Orthorhombic HfMo2O8 from first principles

This crystal was built from ZrMo2O8 (Pmn21) by replacing Zr by Hf.

Method
Structure relaxed by r2SCAN in the program VASP. Also run on that structure: the hybrid HSE06 (Quantum ESPRESSO).

Computing times, on virtual CPUs of a shared Intel Xeon server
Method | k-points | One run
r2SCAN (VASP) | 4×3×2 | not given
r2SCAN (GPAW) | 4×3×2 | 24 min on 8 CPUs
TM (VASP) | 4×3×2 | not given
HSE06 (Quantum ESPRESSO) | 2×2×1 | not given
DD-r2SCANH (VASP) | 2×2×1 | not given
One run is the wall time to compute the 22-atom cell from scratch, at fixed geometry with those k-points, plus any analysis of its bands, orbitals and charges, which differs between methods. One run of DD-r2SCANH (VASP) leaves out the run for its permittivity.

The HSE06 k-mesh misses a band edge, which was reached by a step of 0.14 eV along the r2SCAN bands.

Structure
The crystal is orthorhombic (Pmn21). Its primitive cell in POSCAR format:
HfMo2O8
1.0
5.8689 0 0
0 7.3002 0
0 0 9.1401
O Hf Mo
16 2 4
Direct
0 0.1259 0.2103
0.5 0.8741 0.7103
0 0.2763 0.4999
0.5 0.7237 0.9999
0 0.3475 0.7968
0.5 0.6525 0.2968
0 0.7242 0.794
0.5 0.2758 0.294
0.2449 0.9435 0.4474
0.2551 0.0565 0.9474
0.7551 0.9435 0.4474
0.7449 0.0565 0.9474
0.2433 0.4193 0.0724
0.2567 0.5807 0.5724
0.7567 0.4193 0.0724
0.7433 0.5807 0.5724
0 0.2391 0.001
0.5 0.7609 0.501
0 0.0771 0.4012
0.5 0.9229 0.9012
0 0.5447 0.6762
0.5 0.4553 0.1762

Stability
At 0 K, the machine-learned potential SevenNet-0+D3(BJ) finds no imaginary vibration in a supercell of 44 atoms.

Properties
Band gap (eV): r2SCAN gives 3.71, HSE06 gives 4.61
Formation energy (eV/atom): r2SCAN gives −2.616
Volume per atom (Å³): r2SCAN gives 17.80
Harmonic-mean electron mass (m_e): r2SCAN gives 0.940

In r2SCAN the gap is indirect; the valence edge is mainly O p; the conduction edge is mainly Mo d and Hf d. The hybrid DD-r2SCANH in the program VASP disagrees on the band gap, giving 6.00 eV. mBJ in the program VASP has no result, as it failed a test of convergence.